Relaxed structures: Nb5Mo

In Nb5Mo, a fraction x of the Nb atoms was replaced by Ta. Every composition used one cell of 6 atoms with 5 of these sites, and the atoms and the lattice relaxed.

Nb5Mo (Cmmm), relaxed in TM (VASP):
{"group": "Cmmm", "cell": {"a": 3.258, "b": 13.725, "c": 4.662}, "sites": [["Mo", "2c", 0, 0.5, 0.5], ["Nb", "2a", 0, 0, 0], ["Nb", "4i", 0, 0.3326, 0], ["Nb", "4j", 0, 0.1616, 0.5]]}

Nb5Mo (Cmmm), relaxed in r2SCAN+SOC (our DFT code):
{"group": "Cmmm", "cell": {"a": 3.272, "b": 13.649, "c": 4.718}, "sites": [["Mo", "2c", 0, 0.5, 0.5], ["Nb", "2a", 0, 0, 0], ["Nb", "4i", 0, 0.3324, 0], ["Nb", "4j", 0, 0.1607, 0.5]]}

Nb5Mo (Cmmm), relaxed in HSE06 (our DFT code):
{"group": "Cmmm", "cell": {"a": 3.265, "b": 13.483, "c": 4.736}, "sites": [["Mo", "2c", 0, 0.5, 0.5], ["Nb", "2a", 0, 0, 0], ["Nb", "4i", 0, 0.3323, 0], ["Nb", "4j", 0, 0.1593, 0.5]]}

TaNb4Mo (Cmmm), relaxed in PBEsol (our DFT code):
{"group": "Cmmm", "cell": {"a": 3.24, "b": 13.78, "c": 4.596}, "sites": [["Mo", "2c", 0, 0.5, 0.5], ["Nb", "4i", 0, 0.3321, 0], ["Nb", "4j", 0, 0.1613, 0.5], ["Ta", "2a", 0, 0, 0]]}

TaNb4Mo (Cmmm), relaxed in r2SCAN+SOC (our DFT code):
{"group": "Cmmm", "cell": {"a": 3.265, "b": 13.91, "c": 4.636}, "sites": [["Mo", "2c", 0, 0.5, 0.5], ["Nb", "4i", 0, 0.3321, 0], ["Nb", "4j", 0, 0.1606, 0.5], ["Ta", "2a", 0, 0, 0]]}

Ta3Nb2Mo (Cmmm), relaxed in TM (VASP):
{"group": "Cmmm", "cell": {"a": 3.262, "b": 13.77, "c": 4.651}, "sites": [["Mo", "2c", 0, 0.5, 0.5], ["Nb", "4i", 0, 0.3312, 0], ["Ta", "2a", 0, 0, 0], ["Ta", "4j", 0, 0.1614, 0.5]]}

Ta3Nb2Mo (Cmmm), relaxed in r2SCAN+SOC (our DFT code):
{"group": "Cmmm", "cell": {"a": 3.273, "b": 13.727, "c": 4.683}, "sites": [["Mo", "2c", 0, 0.5, 0.5], ["Nb", "4i", 0, 0.3307, 0], ["Ta", "2a", 0, 0, 0], ["Ta", "4j", 0, 0.1606, 0.5]]}

Ta3Nb2Mo (Cmmm), relaxed in HSE06 (our DFT code):
{"group": "Cmmm", "cell": {"a": 3.27, "b": 13.607, "c": 4.712}, "sites": [["Mo", "2c", 0, 0.5, 0.5], ["Nb", "4i", 0, 0.3295, 0], ["Ta", "2a", 0, 0, 0], ["Ta", "4j", 0, 0.1597, 0.5]]}

Ta4NbMo (Amm2), relaxed in r2SCAN+SOC (our DFT code):
{"group": "Amm2", "cell": {"a": 4.663, "b": 3.266, "c": 13.827}, "sites": [["Mo", "2b", 0.5, 0, 0.4993], ["Nb", "2a", 0, 0, 0.6679], ["Ta", "2a", 0, 0, 0.0004], ["Ta", "2a", 0, 0, 0.3309], ["Ta", "2b", 0.5, 0, 0.1619], ["Ta", "2b", 0.5, 0, 0.8396]]}
